Relaxed structures: Fe3CoP4

In Fe3CoP4, one Co atom in 4 was replaced by Mn, Ni or Pt. All runs used one cell of 32 atoms, in which the atoms and the lattice relaxed.

Fe3CoP4 (Pm), spin-polarized, relaxed in PBEsol:
{"group": "Pm", "cell": {"a": 5.022, "b": 3.109, "c": 5.617, "beta": 90.12}, "sites": [["Co", "1b", 0.9969, 0.5, 0.4036], ["Fe", "1a", 0.4994, 0, 0.9008], ["Fe", "1a", 0.9997, 0, 0.0004], ["Fe", "1b", 0.4967, 0.5, 0.4994], ["P", "1a", 0.1879, 0, 0.6291], ["P", "1a", 0.6852, 0, 0.2719], ["P", "1b", 0.3087, 0.5, 0.1279], ["P", "1b", 0.8048, 0.5, 0.7769]]}

Fe3CoP4 (Pm), spin-polarized, relaxed in r2SCAN (doubtful):
{"group": "Pm", "cell": {"a": 5.075, "b": 3.115, "c": 5.662, "beta": 90.16}, "sites": [["Co", "1b", 0, 0.5, 0.4056], ["Fe", "1a", 0.4968, 0, 0.9003], ["Fe", "1a", 0.9978, 0, 0.0015], ["Fe", "1b", 0.4988, 0.5, 0.4979], ["P", "1a", 0.1873, 0, 0.6296], ["P", "1a", 0.6866, 0, 0.2705], ["P", "1b", 0.3088, 0.5, 0.1301], ["P", "1b", 0.8033, 0.5, 0.7744]]}

Mn substituting for Co in Fe3CoP4 (Pm), 1 in 4, spin-polarized, relaxed in PBEsol:
32
Lattice="-5.0538 0 -5.6588 5.0643 0 -5.6522 -5.059 -6.1403 -0.0033" pbc="T T T"
P -3.511 -4.605 -10.563
P -1.586 -3.077 -9.787
Co -5.072 -4.605 -9.028
Co -0.004 -1.598 -9.027
Fe -2.576 -4.605 -8.485
Fe -2.538 -1.528 -8.486
P -4.103 -3.054 -7.755
P 0.956 -0.016 -7.752
P -0.951 -4.605 -6.957
P -6.025 -4.605 -6.931
P -1.003 -1.546 -6.932
Fe -7.587 -6.106 -6.212
Fe -2.527 -6.103 -6.221
Fe -2.527 -3.108 -6.221
Fe -5.057 -3.027 -5.676
Fe 0.002 -0.043 -5.673
Fe 0.005 -3.039 -5.626
Fe -5.054 -0.031 -5.63
P -3.502 -4.605 -4.914
P -3.474 -1.54 -4.931
P 1.585 -1.53 -4.928
P -6.651 -6.133 -4.135
P -1.577 -3.069 -4.126
P 3.482 -0.001 -4.122
Mn -5.087 -4.605 -3.416
Co -0.009 -1.472 -3.372
Fe -2.517 -4.605 -2.829
Fe -2.544 -1.542 -2.831
P -4.102 -6.115 -2.072
P -4.102 -3.095 -2.072
P -1.009 -1.524 -1.277
Fe -2.533 -3.105 -0.553

Mn substituting for Co in Fe3CoP4 (Pm), 1 in 4, spin-polarized, relaxed in r2SCAN (doubtful):
32
Lattice="-5.0881 0 -5.6813 5.1075 0 -5.6826 -5.0978 -6.1893 0.0007" pbc="T T T"
Fe 0.007 -0.026 -11.337
P -3.529 -4.642 -10.616
P -1.584 -3.099 -9.829
Co -5.088 -4.642 -9.06
Co 0.018 -1.595 -9.056
Fe -2.578 -4.642 -8.518
Fe -2.538 -1.548 -8.535
P -4.128 -3.082 -7.788
P 0.97 -0.012 -7.789
P -6.088 -4.642 -6.971
P -0.955 -4.642 -6.988
P -0.993 -1.553 -6.969
Fe -7.655 -6.188 -6.239
Fe -2.552 -3.09 -6.247
Fe 2.545 -0.005 -6.248
Fe -5.102 -3.085 -5.693
Fe -0.003 -3.068 -5.655
Fe -0.004 -0.009 -5.693
P -3.51 -4.642 -4.943
P -3.515 -1.551 -4.935
P 1.582 -1.544 -4.936
P -6.692 -6.185 -4.147
P -1.585 -3.092 -4.147
P 3.513 -0.003 -4.147
Mn -5.105 -4.642 -3.428
Co 0.008 -1.5 -3.375
Fe -2.548 -1.547 -2.853
Fe -2.522 -4.642 -2.845
P -4.137 -6.173 -2.081
P -4.137 -3.111 -2.081
P -1.002 -1.542 -1.287
Fe -2.566 -3.096 -0.558

Ni substituting for Co in Fe3CoP4 (Pm), 1 in 4, spin-polarized, relaxed in PBEsol:
32
Lattice="-5.0088 0 -5.6067 5.0228 0 -5.6034 -5.0158 -6.2619 -0.0017" pbc="T T T"
P -3.419 -4.696 -10.528
P -1.58 -3.112 -9.69
Co -5.015 -4.696 -8.952
Co -0.005 -1.571 -8.945
Fe -2.498 -4.696 -8.413
Fe -2.51 -1.561 -8.409
P -4.064 -6.257 -7.691
P -4.064 -3.135 -7.691
P -6.023 -4.696 -6.86
P -1.063 -4.696 -6.809
P -0.934 -1.56 -6.83
Fe -2.502 -3.039 -6.166
Fe -2.499 -0.074 -6.158
Fe 2.514 -0.092 -6.164
Fe -5.009 -6.192 -5.603
Fe 0.007 -6.193 -5.61
Fe -5.009 -3.2 -5.603
Fe 0.007 -3.199 -5.61
P -3.407 -4.696 -4.953
P -3.497 -1.566 -4.877
P 1.518 -1.565 -4.875
P -1.572 -3.124 -4.077
P -1.587 -0.019 -4.085
P 3.443 -0.007 -4.076
Ni -5.025 -4.696 -3.372
Co -0.012 -1.56 -3.34
Fe -2.538 -4.696 -2.804
Fe -2.517 -1.57 -2.804
P -4.053 -3.118 -2.073
P 0.962 -0.013 -2.072
P -0.941 -1.571 -1.225
Fe -2.506 -3.057 -0.553

Ni substituting for Co in Fe3CoP4 (Pm), 1 in 4, spin-polarized, relaxed in r2SCAN (doubtful):
32
Lattice="-5.0947 0 -5.6767 5.125 0 -5.6876 -5.1098 -6.2475 0.0055" pbc="T T T"
Fe 0.023 -0.008 -11.352
P -3.518 -4.686 -10.617
P -1.574 -3.111 -9.828
Co -5.091 -4.686 -9.059
Co 0.022 -1.579 -9.064
Fe -2.539 -4.686 -8.534
Fe -2.541 -1.561 -8.527
P -4.139 -3.122 -7.792
P 0.971 -0.002 -7.797
P -6.087 -4.686 -6.963
P -0.986 -1.562 -6.969
P -1.004 -4.686 -6.948
Fe -2.556 -3.118 -6.254
Fe 2.554 -0.006 -6.26
Fe -2.546 -0.01 -6.244
Fe -5.103 -3.122 -5.667
Fe 0.008 -3.115 -5.669
Fe 0.007 -0.002 -5.673
P -3.514 -4.686 -4.951
P -3.532 -1.566 -4.934
P 1.577 -1.558 -4.94
P -1.572 -3.123 -4.132
P -1.589 -0.012 -4.146
P 3.538 -0.001 -4.138
Ni -5.113 -4.686 -3.391
Co 0.007 -1.545 -3.382
Fe -2.569 -4.686 -2.838
Fe -2.556 -1.563 -2.845
P -4.131 -3.111 -2.092
P 0.979 -0.012 -2.098
P -1.001 -1.562 -1.287
Fe -2.561 -3.114 -0.562

Pt substituting for Co in Fe3CoP4 (Pm), 1 in 4, spin-polarized, relaxed in PBEsol:
32
Lattice="-5.0463 0 -5.6424 5.0379 0 -5.6189 -5.0421 -6.3123 -0.0118" pbc="T T T"
P -3.473 -4.734 -10.577
P -1.662 -3.098 -9.75
Co -5.04 -4.734 -9
Co -0.029 -1.552 -8.984
Fe -2.545 -1.551 -8.453
Fe -2.552 -4.734 -8.447
P -4.086 -6.305 -7.744
P -4.086 -3.164 -7.744
P -6.048 -4.734 -6.886
P -0.965 -1.575 -6.893
P -1.131 -4.734 -6.773
Fe -2.525 -3.04 -6.207
Fe -2.527 -0.063 -6.174
Fe 2.517 -0.116 -6.195
Fe -5.053 -3.146 -5.669
Fe -0.011 -0.01 -5.657
Fe -0.01 -6.284 -5.623
Fe -0.01 -3.184 -5.623
P -3.382 -4.734 -5.07
P -3.518 -1.582 -4.896
P 1.524 -1.574 -4.885
P -1.587 -3.154 -4.085
P -1.657 -0.058 -4.119
P 3.456 -0.002 -4.074
Pt -5.035 -4.734 -3.412
Co -0.025 -1.604 -3.354
Fe -2.489 -4.734 -2.833
Fe -2.541 -1.605 -2.822
P -4.061 -3.083 -2.052
P 0.981 -0.073 -2.041
P -0.961 -1.581 -1.263
Fe -2.522 -3.093 -0.543

Pt substituting for Co in Fe3CoP4 (Pm), 1 in 4, spin-polarized, relaxed in r2SCAN (doubtful):
32
Lattice="-5.1009 0 -5.6883 5.1169 0 -5.6864 -5.1089 -6.3444 -0.0009" pbc="T T T"
P -3.547 -4.758 -10.634
P -1.625 -3.12 -9.854
Co -5.084 -4.758 -9.067
Co 0.011 -1.555 -9.071
Fe -2.57 -4.758 -8.513
Fe -2.551 -1.563 -8.532
P -4.132 -6.344 -7.801
P -4.132 -3.173 -7.801
P -6.092 -4.758 -6.97
P -0.99 -1.583 -6.973
P -1.141 -4.758 -6.842
Fe -2.56 -3.075 -6.258
Fe 2.549 -0.098 -6.257
Fe -7.668 -6.312 -6.24
Fe -0.006 -6.344 -5.672
Fe -0.006 -3.173 -5.672
Fe -5.114 -3.142 -5.715
Fe -0.005 -0.03 -5.714
P -3.405 -4.758 -5.086
P -3.546 -1.577 -4.948
P 1.563 -1.595 -4.947
P -1.633 -0.053 -4.167
P -1.581 -3.168 -4.137
P 3.528 -0.004 -4.136
Pt -5.083 -4.758 -3.434
Co 0.003 -1.617 -3.383
Fe -2.509 -4.758 -2.867
Fe -2.559 -1.609 -2.844
P -4.123 -3.097 -2.068
P 0.986 -0.076 -2.067
P -0.998 -1.589 -1.286
Fe -2.567 -3.204 -0.552
